Monoclinic BiVTe4 from first principles

This crystal was modelled from BiNbTe4 (P21/m; itself made from MoTe2 by substitution) by replacing Nb by Sb, then replacing Sb by V.

Method
We optimised the atoms and lattice with plane-wave PBEsol in VASP, keeping the symmetry. We then ran r2SCAN (VASP) on the result.

Computing times, on virtual CPUs of a shared server
Method | k-points | One run
PBEsol (VASP) | 10×10×3 | 3.5 min on 4 CPUs
r2SCAN (VASP) | 10×10×3 | 20 min on 4 CPUs
One run is the wall time to compute the 6-atom cell from scratch, at fixed geometry with those k-points, plus any analysis of its bands, orbitals and charges, which differs between methods.

The cell's proportions changed by 37% as it relaxed. A machine-learned potential finds that this structure, once disturbed, distorts and gains at least 19 meV per atom. The relaxed crystal lies within 0.1 Å of the higher symmetry R-3m. In a test of crystals so near a higher symmetry, about one in twenty had stopped over 1 meV per atom short of its minimum. The density of states is a broadened average over interpolated bands, and can be 20% or more from the value at the Fermi level itself. The spins were started parallel, and another order may lie lower.

Structure
data_BiVTe4
_symmetry_space_group_name_H-M 'C2/m'
_symmetry_Int_Tables_number 12
_cell_length_a 6.73
_cell_length_b 3.855
_cell_length_c 13.227
_cell_angle_alpha 90
_cell_angle_beta 100.03
_cell_angle_gamma 90
loop_
_atom_site_label
_atom_site_fract_x
_atom_site_fract_y
_atom_site_fract_z
V1 0 0.5 0.5
Te1 0.7235 0 0.1619
Te2 0.1267 0 0.3806
Bi1 0 0 0

Properties
Property | Method and value
Formation energy (eV/atom) | PBEsol gives −0.103
Spin moment per atom (μB) | PBEsol gives 0.21, r2SCAN gives 0.25
Volume per atom (Å³) | PBEsol gives 28.16
Density of states at E_F (states/eV per atom) | PBEsol gives 0.83, r2SCAN gives 0.73

It has no band gap in PBEsol, and the states at the Fermi level are mainly V d and Te p. Local-orbital PBE in the program CP2K has no result, as it didn't converge within the allowed steps. The machine-learned potential SevenNet-0 has no result, as it relaxes the crystal to another structure.